Relaxed structures: BiSb23Te24

A second Bi atom was put on Sb sites at different distances from the first, in Bi-doped SbTe. All runs used one cell of 48 atoms, in which the atoms and the lattice relaxed.

BiSb23Te24 (P3m1), relaxed in r2SCAN+D3(BJ):
{"group": "P3m1", "cell": {"a": 8.603, "c": 24.258}, "sites": [["Bi", "1a", 0, 0, 0.1316], ["Sb", "1a", 0, 0, 0.87], ["Sb", "1b", "1/3", "2/3", 0.4692], ["Sb", "1b", "1/3", "2/3", 0.7079], ["Sb", "1c", "2/3", "1/3", 0.2962], ["Sb", "1c", "2/3", "1/3", 0.5317], ["Sb", "3d", 0.0001, 0.5, 0.8693], ["Sb", "3d", 0.0019, 0.501, 0.1292], ["Sb", "3d", 0.1663, 0.3326, 0.2919], ["Sb", "3d", 0.1664, 0.3328, 0.5317], ["Sb", "3d", 0.3334, 0.1667, 0.4688], ["Sb", "3d", 0.3335, 0.1668, 0.7076], ["Te", "1a", 0, 0, 0.3619], ["Te", "1a", 0, 0, 0.6378], ["Te", "1b", "1/3", "2/3", 0.2114], ["Te", "1b", "1/3", "2/3", 0.9378], ["Te", "1c", "2/3", "1/3", 0.0604], ["Te", "1c", "2/3", "1/3", 0.7879], ["Te", "3d", 0.0001, 0.5001, 0.6378], ["Te", "3d", 0.0019, 0.5009, 0.363], ["Te", "3d", 0.1666, 0.3332, 0.7882], ["Te", "3d", 0.1703, 0.3407, 0.0596], ["Te", "3d", 0.3332, 0.1666, 0.9389], ["Te", "3d", 0.3367, 0.1684, 0.2128]]}

BiSb23Te24 (P3m1), relaxed in rVV10:
{"group": "P3m1", "cell": {"a": 8.824, "c": 24.195}, "sites": [["Bi", "1a", 0, 0, 0.1282], ["Sb", "1a", 0, 0, 0.8737], ["Sb", "1b", "1/3", "2/3", 0.4686], ["Sb", "1b", "1/3", "2/3", 0.7078], ["Sb", "1c", "2/3", "1/3", 0.2957], ["Sb", "1c", "2/3", "1/3", 0.5321], ["Sb", "3d", 0.0015, 0.5007, 0.1256], ["Sb", "3d", 0.1664, 0.3328, 0.2921], ["Sb", "3d", 0.1664, 0.3329, 0.5322], ["Sb", "3d", 0.3333, 0.1666, 0.4681], ["Sb", "3d", 0.3335, 0.1667, 0.7075], ["Sb", "3d", 0.5, 0, 0.8729], ["Te", "1a", 0, 0, 0.3631], ["Te", "1a", 0, 0, 0.6367], ["Te", "1b", "1/3", "2/3", 0.2097], ["Te", "1b", "1/3", "2/3", 0.9426], ["Te", "1c", "2/3", "1/3", 0.0555], ["Te", "1c", "2/3", "1/3", 0.7896], ["Te", "3d", 0.0001, 0.5, 0.6367], ["Te", "3d", 0.0016, 0.5008, 0.364], ["Te", "3d", 0.1666, 0.3332, 0.79], ["Te", "3d", 0.1696, 0.3391, 0.0549], ["Te", "3d", 0.3333, 0.1667, 0.9439], ["Te", "3d", 0.3365, 0.1683, 0.2109]]}

BiSb11Te12 (Pm), close pair, relaxed in r2SCAN+D3(BJ):
{"group": "Pm", "cell": {"a": 7.46, "b": 4.307, "c": 24.282, "beta": 90.02}, "sites": [["Bi", "1a", 0.0009, 0, 0.8689], ["Sb", "1a", 0.3336, 0, 0.2923], ["Sb", "1a", 0.3339, 0, 0.5305], ["Sb", "1a", 0.6672, 0, 0.704], ["Sb", "1a", 0.6675, 0, 0.468], ["Sb", "1a", 0, 0, 0.1307], ["Sb", "1b", 0.1655, 0.5, 0.7086], ["Sb", "1b", 0.1666, 0.5, 0.468], ["Sb", "1b", 0.4973, 0.5, 0.8719], ["Sb", "1b", 0.4999, 0.5, 0.1314], ["Sb", "1b", 0.8333, 0.5, 0.2927], ["Sb", "1b", 0.8337, 0.5, 0.5309], ["Te", "1a", 0.0004, 0, 0.3622], ["Te", "1a", 0.0017, 0, 0.6373], ["Te", "1a", 0.3332, 0, 0.0626], ["Te", "1a", 0.3365, 0, 0.7874], ["Te", "1a", 0.6592, 0, 0.9407], ["Te", "1a", 0.667, 0, 0.2124], ["Te", "1b", 0.1667, 0.5, 0.212], ["Te", "1b", 0.1738, 0.5, 0.9415], ["Te", "1b", 0.4981, 0.5, 0.6362], ["Te", "1b", 0.5001, 0.5, 0.3621], ["Te", "1b", 0.8302, 0.5, 0.7861], ["Te", "1b", 0.8335, 0.5, 0.0615]]}

BiSb11Te12 (Pm), close pair, relaxed in rVV10:
{"group": "Pm", "cell": {"a": 7.652, "b": 4.417, "c": 24.208, "beta": 90.01}, "sites": [["Bi", "1a", 0.0008, 0, 0.8722], ["Sb", "1a", 0.3335, 0, 0.2925], ["Sb", "1a", 0.3336, 0, 0.5312], ["Sb", "1a", 0.6672, 0, 0.7042], ["Sb", "1a", 0.6674, 0, 0.4677], ["Sb", "1a", 0.9999, 0, 0.1271], ["Sb", "1b", 0.1658, 0.5, 0.7083], ["Sb", "1b", 0.1664, 0.5, 0.4676], ["Sb", "1b", 0.4979, 0.5, 0.8754], ["Sb", "1b", 0.4999, 0.5, 0.1277], ["Sb", "1b", 0.8332, 0.5, 0.2927], ["Sb", "1b", 0.8337, 0.5, 0.5317], ["Te", "1a", 0.0002, 0, 0.3634], ["Te", "1a", 0.0016, 0, 0.6361], ["Te", "1a", 0.3332, 0, 0.0577], ["Te", "1a", 0.3363, 0, 0.7892], ["Te", "1a", 0.6609, 0, 0.9454], ["Te", "1a", 0.6669, 0, 0.2107], ["Te", "1b", 0.1667, 0.5, 0.2103], ["Te", "1b", 0.1723, 0.5, 0.946], ["Te", "1b", 0.4983, 0.5, 0.6353], ["Te", "1b", 0.5002, 0.5, 0.3634], ["Te", "1b", 0.8305, 0.5, 0.7879], ["Te", "1b", 0.8334, 0.5, 0.0565]]}

BiSb11Te12 (P-3m1), middle pair, relaxed in r2SCAN+D3(BJ):
{"group": "P-3m1", "cell": {"a": 8.615, "c": 24.28}, "sites": [["Bi", "2c", 0, 0, 0.1317], ["Sb", "2d", "1/3", "2/3", 0.469], ["Sb", "2d", "1/3", "2/3", 0.7039], ["Sb", "6i", 0.0019, 0.5009, 0.1299], ["Sb", "6i", 0.1664, 0.3328, 0.2922], ["Sb", "6i", 0.1665, 0.333, 0.5314], ["Te", "2c", 0, 0, 0.362], ["Te", "2d", "1/3", "2/3", 0.212], ["Te", "2d", "1/3", "2/3", 0.938], ["Te", "6i", 0.0017, 0.5008, 0.363], ["Te", "6i", 0.1683, 0.3365, 0.787], ["Te", "6i", 0.1704, 0.3407, 0.0601]]}

BiSb11Te12 (P-3m1), middle pair, relaxed in rVV10:
{"group": "P-3m1", "cell": {"a": 8.835, "c": 24.209}, "sites": [["Bi", "2c", 0, 0, 0.1283], ["Sb", "2d", "1/3", "2/3", 0.4685], ["Sb", "2d", "1/3", "2/3", 0.7042], ["Sb", "6i", 0.0016, 0.5008, 0.1263], ["Sb", "6i", 0.1664, 0.3328, 0.532], ["Sb", "6i", 0.1664, 0.3329, 0.2923], ["Te", "2c", 0, 0, 0.3632], ["Te", "2d", "1/3", "2/3", 0.2103], ["Te", "2d", "1/3", "2/3", 0.9428], ["Te", "6i", 0.0015, 0.5008, 0.364], ["Te", "6i", 0.1681, 0.3362, 0.7888], ["Te", "6i", 0.1696, 0.3392, 0.0553]]}

BiSb11Te12 (C2/m), far pair, relaxed in r2SCAN+D3(BJ):
{"group": "C2/m", "cell": {"a": 14.918, "b": 8.617, "c": 24.281, "beta": 90.01}, "sites": [["Bi", "4i", 0.2499, 0.5, 0.1322], ["Sb", "4i", 0.0833, 0.5, 0.4686], ["Sb", "4i", 0.0833, 0.5, 0.7037], ["Sb", "4i", 0.0836, 0, 0.469], ["Sb", "4i", 0.0836, 0, 0.7082], ["Sb", "4i", 0.2492, 0, 0.1292], ["Sb", "8j", 0.0005, 0.2485, 0.13], ["Sb", "8j", 0.1667, 0.2504, 0.5314], ["Sb", "8j", 0.1668, 0.2507, 0.2922], ["Te", "4i", 0.0796, 0, 0.9389], ["Te", "4i", 0.0817, 0.5, 0.2134], ["Te", "4i", 0.0833, 0.5, 0.9391], ["Te", "4i", 0.0834, 0, 0.2117], ["Te", "4i", 0.2491, 0, 0.363], ["Te", "4i", 0.2499, 0, 0.6381], ["Te", "8j", 0.0004, 0.2486, 0.3629], ["Te", "8j", 0.1648, 0.2444, 0.06], ["Te", "8j", 0.1658, 0.2525, 0.787]]}

BiSb11Te12 (C2/m), far pair, relaxed in rVV10:
{"group": "C2/m", "cell": {"a": 15.304, "b": 8.835, "c": 24.211, "beta": 90.01}, "sites": [["Bi", "4i", 0.2498, 0.5, 0.3711], ["Sb", "4i", 0.0833, 0.5, 0.0319], ["Sb", "4i", 0.0834, 0.5, 0.796], ["Sb", "4i", 0.0836, 0, 0.0316], ["Sb", "4i", 0.0836, 0, 0.7921], ["Sb", "4i", 0.2493, 0, 0.3744], ["Sb", "8j", 0.0004, 0.2488, 0.3736], ["Sb", "8j", 0.1667, 0.2506, 0.2076], ["Sb", "8j", 0.1668, 0.2503, 0.968], ["Te", "4i", 0.0804, 0, 0.5566], ["Te", "4i", 0.0818, 0.5, 0.2884], ["Te", "4i", 0.0834, 0.5, 0.5559], ["Te", "4i", 0.0834, 0, 0.29], ["Te", "4i", 0.2492, 0, 0.1359], ["Te", "4i", 0.25, 0, 0.8632], ["Te", "8j", 0.0003, 0.2488, 0.136], ["Te", "8j", 0.1652, 0.2456, 0.4447], ["Te", "8j", 0.166, 0.2524, 0.7112]]}
